Relaxed structures: Na3BiO4

In Na3BiO4, a fraction x of the Bi atoms was replaced by Sb. Every composition used one cell of 16 atoms with 2 of these sites, and the atoms and the lattice relaxed.

Na3BiO4 (P2/c), relaxed in PBE (VASP):
{"group": "P2/c", "cell": {"a": 5.952, "b": 6.792, "c": 5.756, "beta": 109.98}, "sites": [["Bi", "2e", 0, 0.1363, 0.25], ["Na", "2e", 0, 0.3819, 0.75], ["Na", "2f", 0.5, 0.1294, 0.75], ["Na", "2f", 0.5, 0.3946, 0.25], ["O", "4g", 0.2082, 0.1013, 0], ["O", "4g", 0.236, 0.3454, 0.4667]]}

Na6BiSbO8 (P2), relaxed in PBE (VASP):
{"group": "P2", "cell": {"a": 5.641, "b": 6.737, "c": 5.913, "beta": 109.81}, "sites": [["Bi", "1a", 0, 0.8685, 0], ["Na", "1a", 0, 0.3824, 0], ["Na", "1b", 0, 0.128, 0.5], ["Na", "1b", 0, 0.5943, 0.5], ["Na", "1c", 0.5, 0.6155, 0], ["Na", "1d", 0.5, 0.386, 0.5], ["Na", "1d", 0.5, 0.8738, 0.5], ["O", "2e", 0.2145, 0.657, 0.2387], ["O", "2e", 0.2625, 0.9092, 0.7991], ["O", "2e", 0.2628, 0.1066, 0.2023], ["O", "2e", 0.2905, 0.3351, 0.7743], ["Sb", "1c", 0.5, 0.1358, 0]]}

Na3SbO4 (P2/c), relaxed in PBE (VASP):
{"group": "P2/c", "cell": {"a": 5.878, "b": 6.677, "c": 5.516, "beta": 109.58}, "sites": [["Na", "2e", 0, 0.3855, 0.75], ["Na", "2f", 0.5, 0.1253, 0.75], ["Na", "2f", 0.5, 0.3938, 0.25], ["O", "4g", 0.1958, 0.0965, 0.9999], ["O", "4g", 0.2281, 0.3321, 0.4573], ["Sb", "2e", 0, 0.1307, 0.25]]}
